Relaxed structures: Y2ScHf3Ir6

In Y2ScHf3Ir6, every Sc atom was replaced by Ti or Lu. Each began in the structure of Y2ScHf3Ir6, and the atoms and the lattice relaxed within its symmetry.

Y2ScHf3Ir6 (Immm), relaxed in rVV10+SOC (our DFT code):
{"group": "Immm", "cell": {"a": 4.602, "b": 7.037, "c": 13.829}, "sites": [["Hf", "2b", 0, 0.5, 0.5], ["Hf", "4j", 0, 0.5, 0.1651], ["Ir", "4g", 0, 0.2637, 0], ["Ir", "8l", 0, 0.2423, 0.337], ["Sc", "2c", 0, 0, 0.5], ["Y", "4i", 0, 0, 0.1651]]}

Y2TiHf3Ir6 (Immm), relaxed in PBEsol (VASP):
{"group": "Immm", "cell": {"a": 4.436, "b": 7.064, "c": 13.227}, "sites": [["Hf", "2b", 0, 0.5, 0.5], ["Hf", "4j", 0, 0.5, 0.1701], ["Ir", "4g", 0, 0.2859, 0], ["Ir", "8l", 0, 0.2321, 0.3386], ["Ti", "2c", 0, 0, 0.5], ["Y", "4i", 0, 0, 0.1577]]}

Y2TiHf3Ir6 (Immm), relaxed in rVV10+SOC (our DFT code):
{"group": "Immm", "cell": {"a": 4.536, "b": 7.167, "c": 13.548}, "sites": [["Hf", "2b", 0, 0.5, 0.5], ["Hf", "4j", 0, 0.5, 0.1693], ["Ir", "4g", 0, 0.2844, 0], ["Ir", "8l", 0, 0.2332, 0.339], ["Ti", "2c", 0, 0, 0.5], ["Y", "4i", 0, 0, 0.1589]]}

Y2TiHf3Ir6 (Immm), relaxed in r2SCAN+SOC (our DFT code):
{"group": "Immm", "cell": {"a": 4.463, "b": 7.146, "c": 13.317}, "sites": [["Hf", "2b", 0, 0.5, 0.5], ["Hf", "4j", 0, 0.5, 0.1701], ["Ir", "4g", 0, 0.2877, 0], ["Ir", "8l", 0, 0.2308, 0.3389], ["Ti", "2c", 0, 0, 0.5], ["Y", "4i", 0, 0, 0.1575]]}

Y2TiHf3Ir6 (Immm), relaxed in HSE06 (our DFT code):
{"group": "Immm", "cell": {"a": 4.448, "b": 7.173, "c": 13.259}, "sites": [["Hf", "2b", 0, 0.5, 0.5], ["Hf", "4j", 0, 0.5, 0.1704], ["Ir", "4g", 0, 0.2892, 0], ["Ir", "8l", 0, 0.2307, 0.3384], ["Ti", "2c", 0, 0, 0.5], ["Y", "4i", 0, 0, 0.157]]}

Y2LuHf3Ir6 (Immm), relaxed in PBEsol (VASP):
{"group": "Immm", "cell": {"a": 4.553, "b": 6.905, "c": 13.66}, "sites": [["Hf", "2b", 0, 0.5, 0.5], ["Hf", "4j", 0, 0.5, 0.1656], ["Ir", "4g", 0, 0.2548, 0], ["Ir", "8l", 0, 0.2473, 0.3345], ["Lu", "2c", 0, 0, 0.5], ["Y", "4i", 0, 0, 0.1662]]}

Y2LuHf3Ir6 (Immm), relaxed in rVV10+SOC (our DFT code):
{"group": "Immm", "cell": {"a": 4.649, "b": 7.03, "c": 13.951}, "sites": [["Hf", "2b", 0, 0.5, 0.5], ["Hf", "4j", 0, 0.5, 0.1654], ["Ir", "4g", 0, 0.2552, 0], ["Ir", "8l", 0, 0.2472, 0.3347], ["Lu", "2c", 0, 0, 0.5], ["Y", "4i", 0, 0, 0.1663]]}

Y2LuHf3Ir6 (Immm), relaxed in r2SCAN+SOC (our DFT code):
{"group": "Immm", "cell": {"a": 4.577, "b": 6.992, "c": 13.741}, "sites": [["Hf", "2b", 0, 0.5, 0.5], ["Hf", "4j", 0, 0.5, 0.1656], ["Ir", "4g", 0, 0.2566, 0], ["Ir", "8l", 0, 0.2463, 0.3348], ["Lu", "2c", 0, 0, 0.5], ["Y", "4i", 0, 0, 0.1659]]}

Y2LuHf3Ir6 (Immm), relaxed in HSE06 (our DFT code):
{"group": "Immm", "cell": {"a": 4.531, "b": 7.134, "c": 13.576}, "sites": [["Hf", "2b", 0, 0.5, 0.5], ["Hf", "4j", 0, 0.5, 0.1659], ["Ir", "4g", 0, 0.2555, 0], ["Ir", "8l", 0, 0.2474, 0.3341], ["Lu", "2c", 0, 0, 0.5], ["Y", "4i", 0, 0, 0.1658]]}
